Relaxed structures: KBrF6

Films of KBrF6 with (11-20) faces were cut to different thicknesses. Each has the bulk's composition, and bare surfaces. The in-plane lattice was held at the bulk's, and all atoms relaxed.

The (11-20) surface of KBrF6 (R-3), 3.8 Å film, relaxed in PBEsol (VASP):
8
Lattice="5.005 -0.0007 0 -1.4294 6.3952 0 0 0 15.8664" pbc="T T F"
F 3.221 2.376 6.624
F 0.356 4.017 6.624
K 2.503 0 7.933
F 0.348 1.62 7.936
Br -0.715 3.198 7.933
F 3.228 4.775 7.931
F 3.219 2.378 9.243
F 0.355 4.019 9.243

The (11-20) surface of KBrF6 (R-3), 7.6 Å film, relaxed in PBEsol (VASP):
16
Lattice="5.005 -0.0007 0 -1.4294 6.3952 0 0 0 19.6493" pbc="T T F"
F 3.304 2.501 6.361
F 0.566 3.808 6.596
F 3.421 4.878 7.558
Br 4.272 3.204 7.753
F 0.116 1.516 7.915
K 1.094 6.373 8.252
F 2.916 2.574 8.968
F 0.287 3.955 9.214
F 2.574 5.637 10.435
F 1.374 0.623 10.682
K 1.767 3.219 11.397
F 4.174 1.681 11.734
Br -1.411 6.388 11.896
F -0.56 4.715 12.092
F 2.295 5.784 13.054
F 0.986 0.696 13.288

The (11-20) surface of KBrF6 (R-3), 11.3 Å film, relaxed in PBEsol (VASP):
24
Lattice="5.005 -0.0007 0 -1.4294 6.3952 0 0 0 23.4321" pbc="T T F"
F 3.31 2.432 6.383
F 0.576 3.771 6.591
F 3.427 4.864 7.514
Br 4.275 3.191 7.767
F 0.12 1.504 7.971
K 1.085 6.382 8.056
F 2.916 2.596 8.973
F 0.282 3.971 9.198
F 2.612 5.654 10.275
F 1.401 0.541 10.577
F 4.224 1.691 11.452
Br 0 0 11.716
K 1.788 3.197 11.716
F -0.648 4.703 11.98
F 2.174 5.854 12.855
F 0.963 0.74 13.157
F 3.294 2.423 14.234
F 0.659 3.799 14.459
K 2.49 0.013 15.377
F 3.456 4.891 15.462
Br -0.699 3.204 15.665
F 0.149 1.53 15.918
F 2.999 2.623 16.841
F 0.266 3.963 17.049
